Relaxed structures: AuAg5

In AuAg5, every Au atom was replaced by Zn, Cd or Pt. Each began in the structure of AuAg5, and the atoms and the lattice relaxed within its symmetry.

AuAg5 (P4/mmm), relaxed in r2SCAN (our DFT code):
{"group": "P4/mmm", "cell": {"a": 2.912, "c": 12.245}, "sites": [["Ag", "1a", 0, 0, 0], ["Ag", "2g", 0, 0, 0.3325], ["Ag", "2h", 0.5, 0.5, 0.1664], ["Au", "1d", 0.5, 0.5, 0.5]]}

AuAg5 (P4/mmm), relaxed in PBEsol (our DFT code):
{"group": "P4/mmm", "cell": {"a": 2.874, "c": 12.116}, "sites": [["Ag", "1a", 0, 0, 0], ["Ag", "2g", 0, 0, 0.3323], ["Ag", "2h", 0.5, 0.5, 0.1661], ["Au", "1d", 0.5, 0.5, 0.5]]}

AuAg5 (P4/mmm), relaxed in mBEEF (VASP):
{"group": "P4/mmm", "cell": {"a": 2.909, "c": 12.287}, "sites": [["Ag", "1a", 0, 0, 0], ["Ag", "2g", 0, 0, 0.3344], ["Ag", "2h", 0.5, 0.5, 0.1673], ["Au", "1d", 0.5, 0.5, 0.5]]}

AuAg5 (P4/mmm), relaxed in LDA (SIESTA):
{"group": "P4/mmm", "cell": {"a": 2.847, "c": 12.008}, "sites": [["Ag", "1a", 0, 0, 0], ["Ag", "2g", 0, 0, 0.3313], ["Ag", "2h", 0.5, 0.5, 0.1656], ["Au", "1d", 0.5, 0.5, 0.5]]}

ZnAg5 (P4/mmm), relaxed in PBEsol (our DFT code):
{"group": "P4/mmm", "cell": {"a": 2.879, "c": 11.711}, "sites": [["Ag", "1a", 0, 0, 0], ["Ag", "2g", 0, 0, 0.3456], ["Ag", "2h", 0.5, 0.5, 0.1717], ["Zn", "1d", 0.5, 0.5, 0.5]]}

ZnAg5 (P4/mmm), relaxed in mBEEF (VASP):
{"group": "P4/mmm", "cell": {"a": 2.94, "c": 11.733}, "sites": [["Ag", "1a", 0, 0, 0], ["Ag", "2g", 0, 0, 0.3472], ["Ag", "2h", 0.5, 0.5, 0.1725], ["Zn", "1d", 0.5, 0.5, 0.5]]}

ZnAg5 (P4/mmm), relaxed in LDA (SIESTA):
{"group": "P4/mmm", "cell": {"a": 2.841, "c": 11.598}, "sites": [["Ag", "1a", 0, 0, 0], ["Ag", "2g", 0, 0, 0.3462], ["Ag", "2h", 0.5, 0.5, 0.1721], ["Zn", "1d", 0.5, 0.5, 0.5]]}

CdAg5 (P4/mmm), relaxed in r2SCAN (our DFT code):
{"group": "P4/mmm", "cell": {"a": 2.979, "c": 12.016}, "sites": [["Ag", "1a", 0, 0, 0], ["Ag", "2g", 0, 0, 0.3277], ["Ag", "2h", 0.5, 0.5, 0.1631], ["Cd", "1d", 0.5, 0.5, 0.5]]}

CdAg5 (P4/mmm), relaxed in PBEsol (our DFT code):
{"group": "P4/mmm", "cell": {"a": 2.934, "c": 11.949}, "sites": [["Ag", "1a", 0, 0, 0], ["Ag", "2g", 0, 0, 0.3278], ["Ag", "2h", 0.5, 0.5, 0.1631], ["Cd", "1d", 0.5, 0.5, 0.5]]}

CdAg5 (P4/mmm), relaxed in mBEEF (VASP):
{"group": "P4/mmm", "cell": {"a": 2.987, "c": 12.07}, "sites": [["Ag", "1a", 0, 0, 0], ["Ag", "2g", 0, 0, 0.3276], ["Ag", "2h", 0.5, 0.5, 0.163], ["Cd", "1d", 0.5, 0.5, 0.5]]}

CdAg5 (P4/mmm), relaxed in LDA (SIESTA):
{"group": "P4/mmm", "cell": {"a": 2.901, "c": 11.809}, "sites": [["Ag", "1a", 0, 0, 0], ["Ag", "2g", 0, 0, 0.3277], ["Ag", "2h", 0.5, 0.5, 0.1633], ["Cd", "1d", 0.5, 0.5, 0.5]]}

PtAg5 (P4/mmm), relaxed in mBEEF (VASP):
{"group": "P4/mmm", "cell": {"a": 2.855, "c": 12.37}, "sites": [["Ag", "1a", 0, 0, 0], ["Ag", "2g", 0, 0, 0.3407], ["Ag", "2h", 0.5, 0.5, 0.1704], ["Pt", "1d", 0.5, 0.5, 0.5]]}

PtAg5 (P4/mmm), relaxed in LDA (SIESTA):
{"group": "P4/mmm", "cell": {"a": 2.801, "c": 12.093}, "sites": [["Ag", "1a", 0, 0, 0], ["Ag", "2g", 0, 0, 0.337], ["Ag", "2h", 0.5, 0.5, 0.1686], ["Pt", "1d", 0.5, 0.5, 0.5]]}
